Relaxed structures: Tl3VSe4

In Tl3VSe4, every V atom was replaced by Nb or Ta. Each began in the structure of Tl3VSe4, and the atoms and the lattice relaxed within its symmetry.

Tl3VSe4 (I-43m), relaxed in PBE (VASP):
{"group": "I-43m", "cell": {"a": 7.906}, "sites": [["Se", "8c", 0.1678, 0.1678, 0.8322], ["Tl", "6b", 0, 0, 0.5], ["V", "2a", 0, 0, 0]]}

Tl3VSe4 (I-43m), relaxed in r2SCAN+rVV10 (VASP):
{"group": "I-43m", "cell": {"a": 7.741}, "sites": [["Se", "8c", 0.1702, 0.1702, 0.8298], ["Tl", "6b", 0, 0, 0.5], ["V", "2a", 0, 0, 0]]}

Tl3VSe4 (I-43m), relaxed in revPBE (SIESTA):
{"group": "I-43m", "cell": {"a": 8.037}, "sites": [["Se", "8c", 0.1668, 0.1668, 0.8332], ["Tl", "6b", 0, 0, 0.5], ["V", "2a", 0, 0, 0]]}

Tl3NbSe4 (I-43m), relaxed in PBE (VASP):
{"group": "I-43m", "cell": {"a": 8.042}, "sites": [["Nb", "2a", 0, 0, 0], ["Se", "8c", 0.1736, 0.1736, 0.8264], ["Tl", "6b", 0, 0, 0.5]]}

Tl3NbSe4 (I-43m), relaxed in revPBE (SIESTA):
{"group": "I-43m", "cell": {"a": 8.175}, "sites": [["Nb", "2a", 0, 0, 0], ["Se", "8c", 0.1722, 0.1722, 0.8278], ["Tl", "6b", 0, 0, 0.5]]}

Tl3TaSe4 (I-43m), relaxed in PBE (VASP):
{"group": "I-43m", "cell": {"a": 8.065}, "sites": [["Se", "8c", 0.1731, 0.1731, 0.8269], ["Ta", "2a", 0, 0, 0], ["Tl", "6b", 0, 0, 0.5]]}

Tl3TaSe4 (I-43m), relaxed in revPBE (SIESTA):
{"group": "I-43m", "cell": {"a": 8.181}, "sites": [["Se", "8c", 0.1715, 0.1715, 0.8285], ["Ta", "2a", 0, 0, 0], ["Tl", "6b", 0, 0, 0.5]]}

Tl3NbSe4 (I-43m), held on the lattice of Tl3VSe4, relaxed in PBE (VASP):
{"group": "I-43m", "cell": {"a": 7.906}, "sites": [["Nb", "2a", 0, 0, 0], ["Se", "8c", 0.1763, 0.1763, 0.8237], ["Tl", "6b", 0, 0, 0.5]]}

Tl3NbSe4 (I-43m), held on the lattice of Tl3VSe4, relaxed in revPBE (SIESTA):
{"group": "I-43m", "cell": {"a": 8.037}, "sites": [["Nb", "2a", 0, 0, 0], ["Se", "8c", 0.1748, 0.1748, 0.8252], ["Tl", "6b", 0, 0, 0.5]]}
